Relaxed structures: Pt3SeS5

One point defect at a time was put into Pt3SeS5: S vacancy (site 3 of 5); S-on-Se antisite. The perfect cell has 36 atoms. Its lattice was held, and the atoms relaxed.

Pt3SeS5 (P3m1), relaxed in PBE+D3(BJ) (VASP):
{"group": "P3m1", "cell": {"a": 3.609, "c": 14.102}, "sites": [["Pt", "1b", "1/3", "2/3", 0.3392], ["Pt", "1b", "1/3", "2/3", 0.6656], ["Pt", "1b", "1/3", "2/3", 0.9918], ["S", "1a", 0, 0, 0.4238], ["S", "1a", 0, 0, 0.7501], ["S", "1c", "2/3", "1/3", 0.2547], ["S", "1c", "2/3", "1/3", 0.5813], ["S", "1c", "2/3", "1/3", 0.906], ["Se", "1a", 0, 0, 0.0875]]}

A neutral S vacancy (site 3 of 5) in Pt3SeS5 (P3m1), 36-atom cell, relaxed in PBE+D3(BJ) (VASP):
{"group": "P3m1", "cell": {"a": 7.217, "c": 14.102}, "sites": [["Pt", "1c", "2/3", "1/3", 0.0047], ["Pt", "1c", "2/3", "1/3", 0.3351], ["Pt", "1c", "2/3", "1/3", 0.6629], ["Pt", "3d", 0.1667, 0.3334, 0.3339], ["Pt", "3d", 0.1667, 0.3334, 0.0058], ["Pt", "3d", 0.167, 0.3339, 0.6655], ["S", "1a", 0, 0, 0.2494], ["S", "1b", "1/3", "2/3", 0.0921], ["S", "1b", "1/3", "2/3", 0.4183], ["S", "1b", "1/3", "2/3", 0.7543], ["S", "3d", 0.003, 0.5015, 0.5796], ["S", "3d", 0.3281, 0.1641, 0.7444], ["S", "3d", 0.3311, 0.1655, 0.4195], ["S", "3d", 0.3337, 0.1669, 0.0909], ["S", "3d", 0.5007, 0.0013, 0.2502], ["Se", "1a", 0, 0, 0.9101], ["Se", "3d", 0.0029, 0.5014, 0.9092]]}

A neutral S-on-Se antisite in Pt3SeS5 (P3m1), 36-atom cell, relaxed in PBE+D3(BJ) (VASP):
{"group": "P3m1", "cell": {"a": 7.217, "c": 14.102}, "sites": [["Pt", "1c", "2/3", "1/3", 0.007], ["Pt", "1c", "2/3", "1/3", 0.334], ["Pt", "1c", "2/3", "1/3", 0.6623], ["Pt", "3d", 0.1648, 0.3297, 0.0061], ["Pt", "3d", 0.1666, 0.3332, 0.6619], ["Pt", "3d", 0.1667, 0.3334, 0.3342], ["S", "1a", 0, 0, 0.2497], ["S", "1a", 0, 0, 0.5774], ["S", "1a", 0, 0, 0.922], ["S", "1b", "1/3", "2/3", 0.088], ["S", "1b", "1/3", "2/3", 0.4185], ["S", "1b", "1/3", "2/3", 0.7462], ["S", "3d", 0.0001, 0.5001, 0.2496], ["S", "3d", 0.3328, 0.1664, 0.7467], ["S", "3d", 0.3335, 0.1668, 0.4185], ["S", "3d", 0.334, 0.167, 0.0931], ["S", "3d", 0.5003, 0.0006, 0.5774], ["Se", "3d", 0.5005, 0.0009, 0.9108]]}
